Cubic LuTbFe4 from first principles

This crystal was derived from LuDyFe4 (F-43m; itself made from DyFe2 by substitution) by replacing Dy by Tb.

We optimised the atoms and lattice with plane-wave PBEsol in VASP, keeping the symmetry. For comparison we relaxed it with the machine-learned potential PET-OMat-S.

Computing times, on virtual CPUs of a shared server
Method | k-points | One run
PBEsol (VASP) | 9×9×9 | 4.8 min on 6 CPUs
PET-OMat-S | n/a | under 1 s on 1 CPU
One run is the wall time to compute the 6-atom cell from scratch, at fixed geometry with those k-points, plus any analysis of its bands, orbitals and charges, which differs between methods.

The density of states is a broadened average over interpolated bands, and can be 20% or more from the value at the Fermi level itself. PBEsol: Without U the 4f levels lie too near the Fermi level. Bulk LuTbFe4 was computed with one antiparallel order, which can lower its symmetry. At its relaxed geometry under PBEsol, the parallel order ends about 20 meV per magnetic atom higher, and no other order was tried.

The crystal is cubic (F-43m). Its primitive cell in POSCAR format:
LuTbFe4
1.0
-2.4882 -2.4882 3.5189
0 -4.9764 0
2.4882 -2.4882 3.5189
Fe Tb Lu
4 1 1
Direct
0.375 0.8749 0.375
0.375 0.375 0.8749
0.8749 0.375 0.375
0.375 0.375 0.375
0 0 0
0.75 0.75 0.75

Property | PBEsol | PET-OMat-S
Formation energy (eV/atom) | −0.139 | −0.111
Spin moment per atom (μB) | 0.06 | n/a
Volume per atom (Å³) | 14.52 | 15.61
Bulk modulus (GPa) | n/a | 74
Density of states at E_F (states/eV per atom) | 1.85 | n/a

It has no band gap in PBEsol, and the states at the Fermi level are mainly Tb f and Fe d. Local-orbital PBE in the program PySCF disagrees on the density of states at E_F, giving 0.55 states/eV per atom.

At 0 K, PET-OMat-S finds no imaginary vibration in a supercell of 48 atoms.